Crystal record: Zn2SnS2Se (P3m1)

Zn2SnS2Se was derived from Pb2SnS2Se (P3m1; itself made from PbS by substitution) by replacing Pb by Zn.

Method
The geometry is from PBEsol (our DFT code, 420 eV cutoff) under symmetry constraints. Values from the hybrid HSEsol (our DFT code) follow a separate relaxation.

Computing times, on virtual CPUs of a shared AMD EPYC server
Method | k-points | One run
PBEsol (our DFT code) | 7×7×3 | 16 s on 1 CPU
r2SCAN (our DFT code) | 7×7×3 | 19 s on 1 CPU
HSEsol (our DFT code) | 4×4×2 | 58 s on 1 CPU
One run is the wall time to compute the 6-atom cell from scratch, at fixed geometry with those k-points, plus any analysis of its bands, orbitals and charges, which differs between methods. Semilocal runs correct the energies, forces and stresses of HSEsol (our DFT code) for a coarse k-mesh, and a single run's time leaves them out.

An atom moved by 1.5 Å as the cell relaxed, so its bonds may not be those that it was built with. A machine-learned potential finds that this structure, once disturbed, distorts and gains at least 54 meV per atom. The formation energy's elemental references include the S8 molecule. HSEsol is HSE06's screened hybrid on PBEsol in place of PBE.

Structure
{"space_group": "P3m1 (No. 156)", "abc_angstrom": [3.829, 3.829, 11.053], "angles": [90, 90, 120], "sites": [["S", "1a", 0, 0, 0.6289], ["S", "1c", 0.6667, 0.3333, 0.9114], ["Se", "1b", 0.3333, 0.6667, 0.1792], ["Sn", "1c", 0.6667, 0.3333, 0.3193], ["Zn", "1a", 0, 0, 0.8673], ["Zn", "1b", 0.3333, 0.6667, 0.594]]}

Stability
At 0 K, PBEsol finds it unstable against strain, though local-orbital LDA in the program CP2K finds no imaginary vibration at the zone centre.

Properties
Method | Band gap (eV) | Formation energy (eV/atom) | Volume per atom (Å³) | Harmonic-mean electron mass (m_e)
PBEsol | 0.83 | −0.493 | 23.39 | n/a
HSEsol | 1.99 | n/a | 24.68 | 0.195

In PBEsol the gap is direct; the valence edge is mainly S p and Se p. LDA in the program GPAW disagrees on the harmonic-mean electron mass, giving 0.421 m_e. Local-orbital LDA in the program CP2K disagrees on the harmonic-mean electron mass, giving 0.409 m_e. The hybrid HSE06 in the program VASP has no result, as it relaxes the crystal to another structure. The hybrid HSE06 in our DFT code has no result, as it relaxes the crystal to another structure.